Relaxed structures: WRhPtNi

In WRhPtNi, every Rh atom was replaced by Cu, Ru or Ag. Each began in the structure of WRhPtNi, and the atoms and the lattice relaxed within its symmetry.

WRhPtNi (I-4m2), relaxed in optB86b-vdW (VASP):
{"group": "I-4m2", "cell": {"a": 3.812, "c": 7.569}, "sites": [["Ni", "2b", 0, 0, 0.5], ["Pt", "2c", 0, 0.5, 0.25], ["Rh", "2d", 0, 0.5, 0.75], ["W", "2a", 0, 0, 0]]}

WRhPtNi (I-4m2), relaxed in HSE06 (our DFT code):
{"group": "I-4m2", "cell": {"a": 3.795, "c": 7.517}, "sites": [["Ni", "2b", 0, 0, 0.5], ["Pt", "2c", 0, 0.5, 0.25], ["Rh", "2d", 0, 0.5, 0.75], ["W", "2a", 0, 0, 0]]}

WRhPtNi (I-4m2), relaxed in LDA (SIESTA):
{"group": "I-4m2", "cell": {"a": 3.767, "c": 7.488}, "sites": [["Ni", "2b", 0, 0, 0.5], ["Pt", "2c", 0, 0.5, 0.25], ["Rh", "2d", 0, 0.5, 0.75], ["W", "2a", 0, 0, 0]]}

WCuPtNi (I-4m2), relaxed in PBEsol (our DFT code):
{"group": "I-4m2", "cell": {"a": 3.66, "c": 7.784}, "sites": [["Cu", "2d", 0, 0.5, 0.75], ["Ni", "2b", 0, 0, 0.5], ["Pt", "2c", 0, 0.5, 0.25], ["W", "2a", 0, 0, 0]]}

WCuPtNi (I-4m2), relaxed in optB86b-vdW (VASP):
{"group": "I-4m2", "cell": {"a": 3.683, "c": 7.82}, "sites": [["Cu", "2d", 0, 0.5, 0.75], ["Ni", "2b", 0, 0, 0.5], ["Pt", "2c", 0, 0.5, 0.25], ["W", "2a", 0, 0, 0]]}

WCuPtNi (I-4m2), relaxed in r2SCAN+rVV10 (our DFT code):
{"group": "I-4m2", "cell": {"a": 3.655, "c": 7.815}, "sites": [["Cu", "2d", 0, 0.5, 0.75], ["Ni", "2b", 0, 0, 0.5], ["Pt", "2c", 0, 0.5, 0.25], ["W", "2a", 0, 0, 0]]}

WCuPtNi (I-4m2), relaxed in HSE06 (our DFT code):
{"group": "I-4m2", "cell": {"a": 3.691, "c": 7.72}, "sites": [["Cu", "2d", 0, 0.5, 0.75], ["Ni", "2b", 0, 0, 0.5], ["Pt", "2c", 0, 0.5, 0.25], ["W", "2a", 0, 0, 0]]}

WCuPtNi (I-4m2), relaxed in LDA (SIESTA):
{"group": "I-4m2", "cell": {"a": 3.622, "c": 7.745}, "sites": [["Cu", "2d", 0, 0.5, 0.75], ["Ni", "2b", 0, 0, 0.5], ["Pt", "2c", 0, 0.5, 0.25], ["W", "2a", 0, 0, 0]]}

WRuPtNi (I-4m2), relaxed in PBEsol (our DFT code):
{"group": "I-4m2", "cell": {"a": 3.828, "c": 7.409}, "sites": [["Ni", "2b", 0, 0, 0.5], ["Pt", "2c", 0, 0.5, 0.25], ["Ru", "2d", 0, 0.5, 0.75], ["W", "2a", 0, 0, 0]]}

WRuPtNi (I-4m2), relaxed in optB86b-vdW (VASP):
{"group": "I-4m2", "cell": {"a": 3.851, "c": 7.432}, "sites": [["Ni", "2b", 0, 0, 0.5], ["Pt", "2c", 0, 0.5, 0.25], ["Ru", "2d", 0, 0.5, 0.75], ["W", "2a", 0, 0, 0]]}

WRuPtNi (I-4m2), relaxed in r2SCAN+rVV10 (our DFT code):
{"group": "I-4m2", "cell": {"a": 3.841, "c": 7.387}, "sites": [["Ni", "2b", 0, 0, 0.5], ["Pt", "2c", 0, 0.5, 0.25], ["Ru", "2d", 0, 0.5, 0.75], ["W", "2a", 0, 0, 0]]}

WRuPtNi (I-4m2), relaxed in HSE06 (our DFT code):
{"group": "I-4m2", "cell": {"a": 3.847, "c": 7.347}, "sites": [["Ni", "2b", 0, 0, 0.5], ["Pt", "2c", 0, 0.5, 0.25], ["Ru", "2d", 0, 0.5, 0.75], ["W", "2a", 0, 0, 0]]}

WRuPtNi (I-4m2), relaxed in LDA (SIESTA):
{"group": "I-4m2", "cell": {"a": 3.806, "c": 7.357}, "sites": [["Ni", "2b", 0, 0, 0.5], ["Pt", "2c", 0, 0.5, 0.25], ["Ru", "2d", 0, 0.5, 0.75], ["W", "2a", 0, 0, 0]]}

WAgPtNi (I-4m2), relaxed in PBEsol (our DFT code):
{"group": "I-4m2", "cell": {"a": 3.782, "c": 7.935}, "sites": [["Ag", "2d", 0, 0.5, 0.75], ["Ni", "2b", 0, 0, 0.5], ["Pt", "2c", 0, 0.5, 0.25], ["W", "2a", 0, 0, 0]]}

WAgPtNi (I-4m2), relaxed in optB86b-vdW (VASP):
{"group": "I-4m2", "cell": {"a": 3.808, "c": 7.963}, "sites": [["Ag", "2d", 0, 0.5, 0.75], ["Ni", "2b", 0, 0, 0.5], ["Pt", "2c", 0, 0.5, 0.25], ["W", "2a", 0, 0, 0]]}

WAgPtNi (I-4m2), relaxed in r2SCAN+rVV10 (our DFT code):
{"group": "I-4m2", "cell": {"a": 3.784, "c": 7.961}, "sites": [["Ag", "2d", 0, 0.5, 0.75], ["Ni", "2b", 0, 0, 0.5], ["Pt", "2c", 0, 0.5, 0.25], ["W", "2a", 0, 0, 0]]}

WAgPtNi (I-4m2), relaxed in HSE06 (our DFT code):
{"group": "I-4m2", "cell": {"a": 3.818, "c": 7.859}, "sites": [["Ag", "2d", 0, 0.5, 0.75], ["Ni", "2b", 0, 0, 0.5], ["Pt", "2c", 0, 0.5, 0.25], ["W", "2a", 0, 0, 0]]}

WAgPtNi (I-4m2), relaxed in LDA (SIESTA):
{"group": "I-4m2", "cell": {"a": 3.753, "c": 7.872}, "sites": [["Ag", "2d", 0, 0.5, 0.75], ["Ni", "2b", 0, 0, 0.5], ["Pt", "2c", 0, 0.5, 0.25], ["W", "2a", 0, 0, 0]]}

WAgPtNi (I-4m2), held on the lattice of WRhPtNi, spin-polarized, relaxed in r2SCAN (our DFT code):
{"group": "I-4m2", "cell": {"a": 3.808, "c": 7.556}, "sites": [["Ag", "2d", 0, 0.5, 0.75], ["Ni", "2b", 0, 0, 0.5], ["Pt", "2c", 0, 0.5, 0.25], ["W", "2a", 0, 0, 0]]}

WAgPtNi (I-4m2), held on the lattice of WRhPtNi, spin-polarized, relaxed in PBEsol (our DFT code):
{"group": "I-4m2", "cell": {"a": 3.789, "c": 7.541}, "sites": [["Ag", "2d", 0, 0.5, 0.75], ["Ni", "2b", 0, 0, 0.5], ["Pt", "2c", 0, 0.5, 0.25], ["W", "2a", 0, 0, 0]]}

WAgPtNi (I-4m2), held on the lattice of WRhPtNi, spin-polarized, relaxed in optB86b-vdW (VASP):
{"group": "I-4m2", "cell": {"a": 3.812, "c": 7.569}, "sites": [["Ag", "2d", 0, 0.5, 0.75], ["Ni", "2b", 0, 0, 0.5], ["Pt", "2c", 0, 0.5, 0.25], ["W", "2a", 0, 0, 0]]}

WAgPtNi (I-4m2), held on the lattice of WRhPtNi, spin-polarized, relaxed in r2SCAN+rVV10 (our DFT code):
{"group": "I-4m2", "cell": {"a": 3.796, "c": 7.537}, "sites": [["Ag", "2d", 0, 0.5, 0.75], ["Ni", "2b", 0, 0, 0.5], ["Pt", "2c", 0, 0.5, 0.25], ["W", "2a", 0, 0, 0]]}

WAgPtNi (I-4m2), held on the lattice of WRhPtNi, spin-polarized, relaxed in LDA (SIESTA):
{"group": "I-4m2", "cell": {"a": 3.767, "c": 7.488}, "sites": [["Ag", "2d", 0, 0.5, 0.75], ["Ni", "2b", 0, 0, 0.5], ["Pt", "2c", 0, 0.5, 0.25], ["W", "2a", 0, 0, 0]]}
